Relaxed structures: MnFeNi6

In MnFeNi6, every Fe atom was replaced by Co, Pd or Pt. Each began in the structure of MnFeNi6, and the atoms and the lattice relaxed within its symmetry.

MnPtNi6 (P4/mmm), held on the lattice of MnFeNi6, spin-polarized, relaxed in PBEsol (VASP):
{"group": "P4/mmm", "cell": {"a": 3.5, "c": 7.007}, "sites": [["Mn", "1a", 0, 0, 0], ["Ni", "1c", 0.5, 0.5, 0], ["Ni", "1d", 0.5, 0.5, 0.5], ["Ni", "4i", 0, 0.5, 0.2409], ["Pt", "1b", 0, 0, 0.5]]}
